Relaxed structures: SnGeSeTe

In SnGeSeTe, every Ge atom was replaced by Cd or Pb. Each began in the structure of SnGeSeTe, and the atoms and the lattice relaxed within its symmetry.

SnGeSeTe (Pmn21), relaxed in rev-vdW-DF2 (VASP):
{"group": "Pmn2_1", "cell": {"a": 4.195, "b": 11.705, "c": 4.493}, "sites": [["Ge", "2a", 0, 0.1253, 0.4123], ["Se", "2a", 0, 0.3929, 0.008], ["Sn", "2a", 0, 0.6273, 0.0821], ["Te", "2a", 0, 0.8907, 0.4976]]}

SnGeSeTe (Pmn21), relaxed in LDA (CP2K):
{"group": "Pmn2_1", "cell": {"a": 4.113, "b": 11.41, "c": 4.411}, "sites": [["Ge", "2a", 0, 0.129, 0.412], ["Se", "2a", 0, 0.3919, 0.008], ["Sn", "2a", 0, 0.6283, 0.0837], ["Te", "2a", 0, 0.8908, 0.4963]]}

SnCdSeTe (P4/nmm), relaxed in LDA (CP2K):
{"group": "P4/nmm", "origin": 2, "cell": {"a": 4.181, "c": 11.939}, "sites": [["Cd", "2c", 0.25, 0.25, 0.8658], ["Se", "2c", 0.25, 0.25, 0.6255], ["Sn", "2c", 0.25, 0.25, 0.378], ["Te", "2c", 0.25, 0.25, 0.1216]]}

SnPbSeTe (Pmn21), relaxed in rev-vdW-DF2 (VASP):
{"group": "Pmn2_1", "cell": {"a": 4.429, "b": 12.119, "c": 4.612}, "sites": [["Pb", "2a", 0, 0.1406, 0.4169], ["Se", "2a", 0, 0.3946, 0.0145], ["Sn", "2a", 0, 0.6198, 0.121], ["Te", "2a", 0, 0.8874, 0.4475]]}

SnPbSeTe (Pmn21), relaxed in LDA (CP2K):
{"group": "Pmn2_1", "cell": {"a": 4.299, "b": 11.767, "c": 4.567}, "sites": [["Pb", "2a", 0, 0.1441, 0.4097], ["Se", "2a", 0, 0.395, 0.0111], ["Sn", "2a", 0, 0.6223, 0.1202], ["Te", "2a", 0, 0.889, 0.4589]]}

SnCdSeTe (Pmn21), held on the lattice of SnGeSeTe, relaxed in rev-vdW-DF2 (VASP):
{"group": "Pmn2_1", "cell": {"a": 4.203, "b": 11.827, "c": 4.471}, "sites": [["Cd", "2a", 0, 0.1064, 0.4941], ["Se", "2a", 0, 0.3911, 0.9761], ["Sn", "2a", 0, 0.6205, 0.031], ["Te", "2a", 0, 0.8645, 0.4989]]}

SnCdSeTe (Pmn21), held on the lattice of SnGeSeTe, relaxed in LDA (CP2K):
{"group": "Pmn2_1", "cell": {"a": 4.119, "b": 11.55, "c": 4.381}, "sites": [["Cd", "2a", 0, 0.1103, 0.4901], ["Se", "2a", 0, 0.3899, 0.9812], ["Sn", "2a", 0, 0.6203, 0.0349], ["Te", "2a", 0, 0.8656, 0.4939]]}
